Relaxed structures: UNi2Ge2

In UNi2Ge2, every U atom was replaced by Sr, La or Lu. Each began in the structure of UNi2Ge2, and the atoms and the lattice relaxed within its symmetry.

UNi2Ge2 (I4/mmm), spin-polarized, relaxed in rVV10 (our DFT code):
{"group": "I4/mmm", "cell": {"a": 4.156, "c": 9.605}, "sites": [["Ge", "4e", 0, 0, 0.3701], ["Ni", "4d", 0, 0.5, 0.25], ["U", "2a", 0, 0, 0]]}

UNi2Ge2 (I4/mmm), spin-polarized, relaxed in mBEEF (VASP):
{"group": "I4/mmm", "cell": {"a": 4.063, "c": 9.437}, "sites": [["Ge", "4e", 0, 0, 0.3695], ["Ni", "4d", 0, 0.5, 0.25], ["U", "2a", 0, 0, 0]]}

SrNi2Ge2 (I4/mmm), relaxed in PBEsol (our DFT code):
{"group": "I4/mmm", "cell": {"a": 4.118, "c": 10.203}, "sites": [["Ge", "4e", 0, 0, 0.3609], ["Ni", "4d", 0, 0.5, 0.25], ["Sr", "2a", 0, 0, 0]]}

SrNi2Ge2 (I4/mmm), relaxed in rVV10 (our DFT code):
{"group": "I4/mmm", "cell": {"a": 4.215, "c": 10.434}, "sites": [["Ge", "4e", 0, 0, 0.3595], ["Ni", "4d", 0, 0.5, 0.25], ["Sr", "2a", 0, 0, 0]]}

SrNi2Ge2 (I4/mmm), relaxed in HSE06 (our DFT code):
{"group": "I4/mmm", "cell": {"a": 4.216, "c": 10.112}, "sites": [["Ge", "4e", 0, 0, 0.3525], ["Ni", "4d", 0, 0.5, 0.25], ["Sr", "2a", 0, 0, 0]]}

LaNi2Ge2 (I4/mmm), relaxed in PBEsol (our DFT code):
{"group": "I4/mmm", "cell": {"a": 4.141, "c": 9.849}, "sites": [["Ge", "4e", 0, 0, 0.3654], ["La", "2a", 0, 0, 0], ["Ni", "4d", 0, 0.5, 0.25]]}

LaNi2Ge2 (I4/mmm), relaxed in rVV10 (our DFT code):
{"group": "I4/mmm", "cell": {"a": 4.232, "c": 10.065}, "sites": [["Ge", "4e", 0, 0, 0.3645], ["La", "2a", 0, 0, 0], ["Ni", "4d", 0, 0.5, 0.25]]}

LaNi2Ge2 (I4/mmm), relaxed in HSE06 (our DFT code):
{"group": "I4/mmm", "cell": {"a": 4.217, "c": 9.695}, "sites": [["Ge", "4e", 0, 0, 0.3628], ["La", "2a", 0, 0, 0], ["Ni", "4d", 0, 0.5, 0.25]]}

LuNi2Ge2 (I4/mmm), relaxed in PBEsol (our DFT code):
{"group": "I4/mmm", "cell": {"a": 3.949, "c": 9.728}, "sites": [["Ge", "4e", 0, 0, 0.3743], ["Lu", "2a", 0, 0, 0], ["Ni", "4d", 0, 0.5, 0.25]]}

LuNi2Ge2 (I4/mmm), relaxed in rVV10 (our DFT code):
{"group": "I4/mmm", "cell": {"a": 4.04, "c": 9.864}, "sites": [["Ge", "4e", 0, 0, 0.3738], ["Lu", "2a", 0, 0, 0], ["Ni", "4d", 0, 0.5, 0.25]]}

LuNi2Ge2 (I4/mmm), relaxed in r2SCAN (VASP):
{"group": "I4/mmm", "cell": {"a": 3.976, "c": 9.756}, "sites": [["Ge", "4e", 0, 0, 0.3736], ["Lu", "2a", 0, 0, 0], ["Ni", "4d", 0, 0.5, 0.25]]}

LuNi2Ge2 (I4/mmm), relaxed in mBEEF (VASP):
{"group": "I4/mmm", "cell": {"a": 3.973, "c": 9.583}, "sites": [["Ge", "4e", 0, 0, 0.3716], ["Lu", "2a", 0, 0, 0], ["Ni", "4d", 0, 0.5, 0.25]]}

LuNi2Ge2 (I4/mmm), relaxed in HSE06 (our DFT code):
{"group": "I4/mmm", "cell": {"a": 4.042, "c": 9.523}, "sites": [["Ge", "4e", 0, 0, 0.3697], ["Lu", "2a", 0, 0, 0], ["Ni", "4d", 0, 0.5, 0.25]]}

LuNi2Ge2 (I4/mmm), held on the lattice of UNi2Ge2, relaxed in PBEsol (our DFT code):
{"group": "I4/mmm", "cell": {"a": 4.007, "c": 9.589}, "sites": [["Ge", "4e", 0, 0, 0.3724], ["Lu", "2a", 0, 0, 0], ["Ni", "4d", 0, 0.5, 0.25]]}

LuNi2Ge2 (I4/mmm), held on the lattice of UNi2Ge2, relaxed in rVV10 (our DFT code):
{"group": "I4/mmm", "cell": {"a": 4.156, "c": 9.606}, "sites": [["Ge", "4e", 0, 0, 0.3697], ["Lu", "2a", 0, 0, 0], ["Ni", "4d", 0, 0.5, 0.25]]}

LuNi2Ge2 (I4/mmm), held on the lattice of UNi2Ge2, relaxed in r2SCAN (VASP):
{"group": "I4/mmm", "cell": {"a": 4.077, "c": 9.7}, "sites": [["Ge", "4e", 0, 0, 0.3707], ["Lu", "2a", 0, 0, 0], ["Ni", "4d", 0, 0.5, 0.25]]}

LuNi2Ge2 (I4/mmm), held on the lattice of UNi2Ge2, relaxed in HSE06 (our DFT code):
{"group": "I4/mmm", "cell": {"a": 4.124, "c": 9.426}, "sites": [["Ge", "4e", 0, 0, 0.3672], ["Lu", "2a", 0, 0, 0], ["Ni", "4d", 0, 0.5, 0.25]]}
